Relaxed structures: VIr7

One point defect at a time was put into VIr7: Ir vacancy (next to 10 Ir and 2 V); V-on-Ir antisite (next to 10 Ir and 2 V); O interstitial. The perfect cell has 32 atoms. Its lattice was held, and the atoms relaxed.

A neutral Ir vacancy (next to 10 Ir and 2 V) in VIr7 (Fm-3m), 32-atom cell, relaxed in r2SCAN:
{"group": "Cmmm", "cell": {"a": 10.824, "b": 10.824, "c": 7.654}, "sites": [["Ir", "2a", 0, 0, 0], ["Ir", "2c", 0, 0.5, 0.5], ["Ir", "2d", 0, 0, 0.5], ["Ir", "4e", 0.25, 0.25, 0], ["Ir", "4f", 0.25, 0.25, 0.5], ["Ir", "4g", 0.2466, 0.5, 0], ["Ir", "4j", 0, 0.2506, 0.5], ["Ir", "16r", 0.1235, 0.3748, 0.2487], ["Ir", "16r", 0.1259, 0.1236, 0.2509], ["V", "4h", 0.2477, 0, 0.5], ["V", "4i", 0, 0.2569, 0]]}

A neutral Ir vacancy (next to 10 Ir and 2 V) in VIr7 (Fm-3m), 32-atom cell, relaxed in PBEsol:
{"group": "Cmmm", "cell": {"a": 10.783, "b": 10.783, "c": 7.625}, "sites": [["Ir", "2a", 0, 0, 0], ["Ir", "2c", 0, 0.5, 0.5], ["Ir", "2d", 0, 0, 0.5], ["Ir", "4e", 0.25, 0.25, 0], ["Ir", "4f", 0.25, 0.25, 0.5], ["Ir", "4g", 0.2466, 0.5, 0], ["Ir", "4j", 0, 0.2504, 0.5], ["Ir", "16r", 0.1237, 0.3751, 0.2488], ["Ir", "16r", 0.1257, 0.1238, 0.2506], ["V", "4h", 0.2483, 0, 0.5], ["V", "4i", 0, 0.2552, 0]]}

A neutral Ir vacancy (next to 10 Ir and 2 V) in VIr7 (Fm-3m), 32-atom cell, relaxed in r2SCAN+D3(BJ):
{"group": "Cmmm", "cell": {"a": 10.785, "b": 10.785, "c": 7.626}, "sites": [["Ir", "2a", 0, 0, 0], ["Ir", "2c", 0, 0.5, 0.5], ["Ir", "2d", 0, 0, 0.5], ["Ir", "4e", 0.25, 0.25, 0], ["Ir", "4f", 0.25, 0.25, 0.5], ["Ir", "4g", 0.2464, 0.5, 0], ["Ir", "4j", 0, 0.2506, 0.5], ["Ir", "16r", 0.1235, 0.3749, 0.2484], ["Ir", "16r", 0.1259, 0.1236, 0.2508], ["V", "4h", 0.2478, 0, 0.5], ["V", "4i", 0, 0.2569, 0]]}

A neutral V-on-Ir antisite (next to 10 Ir and 2 V) in VIr7 (Fm-3m), 32-atom cell, relaxed in r2SCAN:
{"group": "Cmmm", "cell": {"a": 10.824, "b": 10.824, "c": 7.654}, "sites": [["Ir", "2a", 0, 0, 0], ["Ir", "2c", 0, 0.5, 0.5], ["Ir", "2d", 0, 0, 0.5], ["Ir", "4e", 0.25, 0.25, 0], ["Ir", "4f", 0.25, 0.25, 0.5], ["Ir", "4g", 0.2475, 0.5, 0], ["Ir", "4j", 0, 0.2503, 0.5], ["Ir", "16r", 0.1231, 0.3743, 0.2461], ["Ir", "16r", 0.1257, 0.1244, 0.2508], ["V", "2b", 0, 0.5, 0], ["V", "4h", 0.2495, 0, 0.5], ["V", "4i", 0, 0.2464, 0]]}

A neutral V-on-Ir antisite (next to 10 Ir and 2 V) in VIr7 (Fm-3m), 32-atom cell, relaxed in PBEsol:
{"group": "Cmmm", "cell": {"a": 10.783, "b": 10.783, "c": 7.625}, "sites": [["Ir", "2a", 0, 0, 0], ["Ir", "2c", 0, 0.5, 0.5], ["Ir", "2d", 0, 0, 0.5], ["Ir", "4e", 0.25, 0.25, 0], ["Ir", "4f", 0.25, 0.25, 0.5], ["Ir", "4g", 0.2475, 0.5, 0], ["Ir", "4j", 0, 0.2503, 0.5], ["Ir", "16r", 0.1232, 0.3745, 0.2464], ["Ir", "16r", 0.1256, 0.1245, 0.2507], ["V", "2b", 0, 0.5, 0], ["V", "4h", 0.2495, 0, 0.5], ["V", "4i", 0, 0.247, 0]]}

A neutral V-on-Ir antisite (next to 10 Ir and 2 V) in VIr7 (Fm-3m), 32-atom cell, relaxed in r2SCAN+D3(BJ):
{"group": "Cmmm", "cell": {"a": 10.785, "b": 10.785, "c": 7.626}, "sites": [["Ir", "2a", 0, 0, 0], ["Ir", "2c", 0, 0.5, 0.5], ["Ir", "2d", 0, 0, 0.5], ["Ir", "4e", 0.25, 0.25, 0], ["Ir", "4f", 0.25, 0.25, 0.5], ["Ir", "4g", 0.2475, 0.5, 0], ["Ir", "4j", 0, 0.2503, 0.5], ["Ir", "16r", 0.1231, 0.3744, 0.2462], ["Ir", "16r", 0.1256, 0.1244, 0.2508], ["V", "2b", 0, 0.5, 0], ["V", "4h", 0.2495, 0, 0.5], ["V", "4i", 0, 0.2467, 0]]}

A neutral O interstitial in VIr7 (Fm-3m), 32-atom cell, relaxed in r2SCAN:
{"group": "R3m", "cell": {"a": 10.824, "c": 13.257}, "sites": [["Ir", "3a", 0, 0, 0.003], ["Ir", "9b", 0.0834, 0.1669, 0.1692], ["Ir", "9b", 0.0969, 0.1938, 0.678], ["Ir", "9b", 0.1667, 0.0833, 0.3365], ["Ir", "9b", 0.1667, 0.0833, 0.8359], ["Ir", "9b", 0.1669, 0.3338, 0.3363], ["Ir", "18c", 0.0004, 0.2509, 0.5029], ["Ir", "18c", 0.0049, 0.2507, 0.0009], ["O", "3a", 0, 0, 0.6214], ["V", "3a", 0, 0, 0.4831], ["V", "9b", 0.0002, 0.5001, 0.504]]}

A neutral O interstitial in VIr7 (Fm-3m), 32-atom cell, relaxed in PBEsol:
{"group": "R3m", "cell": {"a": 10.783, "c": 13.206}, "sites": [["Ir", "3a", 0, 0, 0.0029], ["Ir", "9b", 0.0834, 0.1669, 0.1693], ["Ir", "9b", 0.0966, 0.1933, 0.6776], ["Ir", "9b", 0.1666, 0.0833, 0.836], ["Ir", "9b", 0.1669, 0.0834, 0.3363], ["Ir", "9b", 0.1669, 0.3338, 0.3363], ["Ir", "18c", 0.0003, 0.2507, 0.5029], ["Ir", "18c", 0.0046, 0.2505, 0.0013], ["O", "3a", 0, 0, 0.6214], ["V", "3a", 0, 0, 0.4832], ["V", "9b", 0.1667, 0.3334, 0.8372]]}

A neutral O interstitial in VIr7 (Fm-3m), 32-atom cell, relaxed in r2SCAN+D3(BJ):
{"group": "R3m", "cell": {"a": 10.785, "c": 13.209}, "sites": [["Ir", "3a", 0, 0, 0.003], ["Ir", "9b", 0.0834, 0.1669, 0.1693], ["Ir", "9b", 0.0968, 0.1936, 0.6779], ["Ir", "9b", 0.1667, 0.0833, 0.836], ["Ir", "9b", 0.1668, 0.0834, 0.3364], ["Ir", "9b", 0.1669, 0.3338, 0.3363], ["Ir", "18c", 0.0004, 0.2508, 0.5029], ["Ir", "18c", 0.0049, 0.2506, 0.001], ["O", "3a", 0, 0, 0.6212], ["V", "3a", 0, 0, 0.483], ["V", "9b", 0.0001, 0.5, 0.504]]}
